Relaxed structures: In4P3As

In In4P3As, a fraction x of the In atoms was replaced by Ga. Every composition used one cell of 8 atoms with 4 of these sites, and the atoms and the lattice relaxed.

In3GaP3As (Pm), relaxed in PBE (VASP):
{"group": "Pm", "cell": {"a": 7.23, "b": 4.171, "c": 7.245, "beta": 109.45}, "sites": [["As", "1a", 0.1201, 0, 0.8591], ["Ga", "1a", 0.9964, 0, 0.493], ["In", "1a", 0.5064, 0, 0.0033], ["In", "1b", 0.5003, 0.5, 0.4996], ["In", "1b", 0.9966, 0.5, 0.006], ["P", "1a", 0.6403, 0, 0.3799], ["P", "1b", 0.1156, 0.5, 0.3849], ["P", "1b", 0.6243, 0.5, 0.8742]]}

In2Ga2P3As (Amm2), relaxed in PBE (VASP):
{"group": "Amm2", "cell": {"a": 4.091, "b": 8.153, "c": 11.639}, "sites": [["As", "2a", 0, 0, 0.115], ["Ga", "2b", 0.5, 0, 0.5004], ["Ga", "2b", 0.5, 0, 0.9955], ["In", "4d", 0, 0.2453, 0.7523], ["P", "2a", 0, 0, 0.6144], ["P", "4e", 0.5, 0.2498, 0.385]]}

InGa3P3As (Amm2), relaxed in PBE (VASP):
{"group": "Amm2", "cell": {"a": 4.007, "b": 8.049, "c": 11.371}, "sites": [["As", "2a", 0, 0, 0.1357], ["Ga", "2b", 0.5, 0, 0.5001], ["Ga", "4d", 0, 0.2453, 0.7522], ["In", "2b", 0.5, 0, 0.9941], ["P", "2a", 0, 0, 0.6255], ["P", "4e", 0.5, 0.2396, 0.3701]]}
